La2Pd3PtGa3Al3 (P3m1)

This crystal was modelled from La2Pd4Ga3Al3 (P6/mmm; itself made from LaPd2Al3 by substitution) by replacing 25% of the Pd by Pt in an ordered pattern.

We optimised the atoms and lattice with plane-wave PBEsol in VASP, keeping the symmetry. For comparison we relaxed it with the machine-learned potential PET-MAD-S 1.6.

Computing times, on virtual CPUs of a shared server
Method | k-points | One run
PBEsol (VASP) | 7×7×4 | 3.5 min on 2 CPUs
revTPSS (VASP) | 7×7×4 | 6.1 min on 4 CPUs
PET-MAD-S 1.6 | n/a | under 1 s on 1 CPU
One run is the wall time to compute the 12-atom cell from scratch, at fixed geometry with those k-points, plus any analysis of its bands, orbitals and charges, which differs between methods.

The density of states is a broadened average over interpolated bands, and can be 20% or more from the value at the Fermi level itself.

The crystal is trigonal (P3m1). Its primitive cell in fractional coordinates:
a, b, c = 5.441, 5.441, 8.461 Å; α, β, γ = 90°, 90°, 120°
Al 0.5002 0.0005 0.5002
Al 0.5002 0.4998 0.5002
Al 0.9995 0.4998 0.5002
Ga 0.4999 0.9997 0.0002
Ga 0.4999 0.5001 0.0002
Ga 0.0003 0.5001 0.0002
Pt 0.6667 0.3333 0.7402
Pd 0.3333 0.6667 0.7412
Pd 0.6667 0.3333 0.2582
Pd 0.3333 0.6667 0.2592
La 0 0 0.7652
La 0 0 0.2348

Property | Method and value
Formation energy (eV/atom) | PBEsol gives −0.852, PET-MAD-S 1.6 gives −0.900
Volume per atom (Å³) | PBEsol gives 18.08, PET-MAD-S 1.6 gives 18.41
Bulk modulus (GPa) | PET-MAD-S 1.6 gives 99
Density of states within 0.4 eV of E_F (states/eV per atom) | PBEsol gives 0.43

It has no band gap in PBEsol.

At 0 K, PET-MAD-S 1.6 finds no imaginary vibration in a supercell of 48 atoms. Its PBEsol energy of mixing from La2Pd4Ga3Al3 and La2Pt4Ga3Al3 in the P6/mmm structure is −3 meV/atom.